Relaxed structures: Bi2O2Se

Films of Bi2O2Se with (101) faces were cut to different thicknesses. Each has the bulk's composition, and bare surfaces. The in-plane lattice was held at the bulk's, and all atoms relaxed.

The (101) surface of Bi2O2Se (I4/mmm), 3.7 Å film, relaxed in PBE (VASP):
5
Lattice="3.9266 0 0 -1.9633 6.5053 0 0 0 15.6424" pbc="T T F"
O 0 2.176 6.827
Bi 1.963 0.878 6.978
Se 1.963 5.321 7.821
Bi 0 3.258 8.664
O 1.963 1.96 8.815

The (101) surface of Bi2O2Se (I4/mmm), 7.5 Å film, relaxed in PBE (VASP):
10
Lattice="3.9266 0 0 -1.9633 6.5053 0 0 0 19.3861" pbc="T T F"
Bi 1.963 0.656 6.758
O 0 1.965 6.788
Se 1.963 5.286 7.856
O 1.963 1.627 8.713
Bi 0 2.92 8.739
Bi 1.963 0.031 10.647
O 0 1.324 10.673
Se 1.963 4.171 11.531
O 1.963 0.987 12.598
Bi 0 2.295 12.628

The (101) surface of Bi2O2Se (I4/mmm), 11.2 Å film, relaxed in PBE (VASP):
15
Lattice="3.9266 0 0 -1.9633 6.5053 0 0 0 23.1299" pbc="T T F"
Bi 1.963 0.539 6.676
O 0 1.835 6.752
Se 1.963 5.176 7.818
O 1.963 1.498 8.637
Bi 0 2.72 8.75
Bi 0 6.275 10.452
O 0 1.128 10.588
Se 1.963 4.136 11.565
O 1.963 0.639 12.542
Bi 0 1.997 12.677
Bi 0 5.552 14.38
O 0 0.269 14.493
Se 1.963 3.097 15.312
O 0 6.438 16.378
Bi 0 1.228 16.453
